Crystal record: Mg3TiNi4 (P4/mmm)

The starting structure is a calculated one from the Alexandria database (agm005980050).

Method
r2SCAN: meta-GGA DFT (our DFT code), gave the structure
HSE06: hybrid DFT (our DFT code), at the r2SCAN geometry
PBEsol: plane-wave DFT (our DFT code), relaxed for itself
PET-OMat-S: machine-learned potential, relaxed for itself

Computing times, on virtual CPUs of a shared AMD EPYC server
Method | k-points | One run
r2SCAN (our DFT code) | 12×12×3 | 58 s on 1 CPU
r2SCAN (VASP) | 12×12×3 | not given
PBEsol (our DFT code) | 12×12×3 | 37 s on 1 CPU
r2SCAN (our DFT code, second run) | 12×12×3 | 40 s on 1 CPU
HSE06 (our DFT code) | 11×11×3 | 59 s on 6 CPUs
HISS (our DFT code) | 11×11×3 | 48 s on 6 CPUs
PET-OMat-S | n/a | under 1 s on 1 CPU
One run is the wall time to compute the 8-atom cell from scratch, at fixed geometry with those k-points, plus any analysis of its bands, orbitals and charges, which differs between methods.

The properties listed below are for a state with no moment on Ni. HSE06 tends to make a metal's bands too wide and its moments too large, so a GGA is often nearer to measurement. The density of states is a broadened average over interpolated bands, and can be 20% or more from the value at the Fermi level itself.

Structure
data_Mg3TiNi4
_symmetry_space_group_name_H-M 'P4/mmm'
_symmetry_Int_Tables_number 123
_cell_length_a 2.99
_cell_length_b 2.99
_cell_length_c 12.314
_cell_angle_alpha 90
_cell_angle_beta 90
_cell_angle_gamma 90
loop_
_atom_site_label
_atom_site_fract_x
_atom_site_fract_y
_atom_site_fract_z
Mg1 0 0 0
Mg2 0 0 0.2523
Ti1 0 0 0.5
Ni1 0.5 0.5 0.1257
Ni2 0.5 0.5 0.3904

Properties
Property | Method and value
Formation energy (eV/atom) | r2SCAN gives −0.192, PBEsol gives −0.210, PET-OMat-S gives −0.237
Volume per atom (Å³) | r2SCAN gives 13.76, PBEsol gives 13.66, PET-OMat-S gives 14.04
Bulk modulus (GPa) | PBEsol gives 105, PET-OMat-S gives 97
Density of states at E_F (states/eV per atom) | r2SCAN gives 0.64, HSE06 gives 0.37, PBEsol gives 0.66
Shear modulus (GPa) | PBEsol gives 47, PET-OMat-S gives 41
Debye temperature from elasticity (K) | PBEsol gives 410, PET-OMat-S gives 385

It has no band gap in r2SCAN. It has none in HSE06 or HISS either. The force field EAM has no result, as it relaxes the parent to another structure.

Stability
At 0 K, PBEsol finds no imaginary vibration at the zone centre.